Relaxed structures: Sn2SSe3

Hydrostatic pressure was applied to Sn2SSe3. The atoms and the lattice relaxed at each pressure.

Sn2SSe3 (P3m1), at 1.5 GPa, relaxed in PBE+D3(BJ) (GPAW):
{"group": "P3m1", "cell": {"a": 3.772, "c": 11.517}, "sites": [["S", "1a", 0, 0, 0.1331], ["Se", "1a", 0, 0, 0.6359], ["Se", "1b", "1/3", "2/3", 0.3577], ["Se", "1b", "1/3", "2/3", 0.8693], ["Sn", "1c", "2/3", "1/3", 0.0077], ["Sn", "1c", "2/3", "1/3", 0.4964]]}

Sn2SSe3 (P3m1), at 3 GPa, relaxed in PBE+D3(BJ) (GPAW):
{"group": "P3m1", "cell": {"a": 3.753, "c": 11.277}, "sites": [["S", "1a", 0, 0, 0.1359], ["Se", "1a", 0, 0, 0.6385], ["Se", "1b", "1/3", "2/3", 0.3547], ["Se", "1b", "1/3", "2/3", 0.8667], ["Sn", "1c", "2/3", "1/3", 0.008], ["Sn", "1c", "2/3", "1/3", 0.4962]]}

Sn2SSe3 (P3m1), at 4.5 GPa, relaxed in PBE+D3(BJ) (GPAW):
{"group": "P3m1", "cell": {"a": 3.736, "c": 11.1}, "sites": [["S", "1a", 0, 0, 0.138], ["Se", "1a", 0, 0, 0.6405], ["Se", "1b", "1/3", "2/3", 0.3525], ["Se", "1b", "1/3", "2/3", 0.8648], ["Sn", "1c", "2/3", "1/3", 0.0082], ["Sn", "1c", "2/3", "1/3", 0.496]]}

Sn2SSe3 (P3m1), at 6 GPa, relaxed in PBE+D3(BJ) (GPAW):
{"group": "P3m1", "cell": {"a": 3.719, "c": 10.96}, "sites": [["S", "1a", 0, 0, 0.1397], ["Se", "1a", 0, 0, 0.6421], ["Se", "1b", "1/3", "2/3", 0.3507], ["Se", "1b", "1/3", "2/3", 0.8633], ["Sn", "1c", "2/3", "1/3", 0.0083], ["Sn", "1c", "2/3", "1/3", 0.4959]]}
